Relaxed structures: NiO

Biaxial strain was applied to NiO in the (11-20) plane. Positive strain is tensile. The atoms and the rest of the lattice relaxed, so that the only stress is the imposed one.

NiO (R-3m), +1% biaxial strain in the (11-20) plane, spin-polarized, relaxed in PBEsol (VASP):
{"group": "C2/m", "cell": {"a": 5.069, "b": 2.892, "c": 2.933, "beta": 124.82}, "sites": [["Ni", "2a", 0, 0, 0], ["O", "2d", 0, 0.5, 0.5]]}

NiO (R-3m), +2% biaxial strain in the (11-20) plane, spin-polarized, relaxed in PBEsol (VASP):
{"group": "C2/m", "cell": {"a": 5.119, "b": 2.862, "c": 2.962, "beta": 124.82}, "sites": [["Ni", "2a", 0, 0, 0], ["O", "2d", 0, 0.5, 0.5]]}

NiO (R-3m), +3% biaxial strain in the (11-20) plane, spin-polarized, relaxed in PBEsol (VASP):
{"group": "C2/m", "cell": {"a": 5.169, "b": 2.833, "c": 2.991, "beta": 124.82}, "sites": [["Ni", "2a", 0, 0, 0], ["O", "2d", 0, 0.5, 0.5]]}

NiO (R-3m), +3% biaxial strain in the (11-20) plane, other dimensions held, spin-polarized, relaxed in PBEsol (VASP):
{"group": "C2/m", "cell": {"a": 5.169, "b": 2.923, "c": 2.991, "beta": 124.82}, "sites": [["Ni", "2a", 0, 0, 0], ["O", "2d", 0, 0.5, 0.5]]}
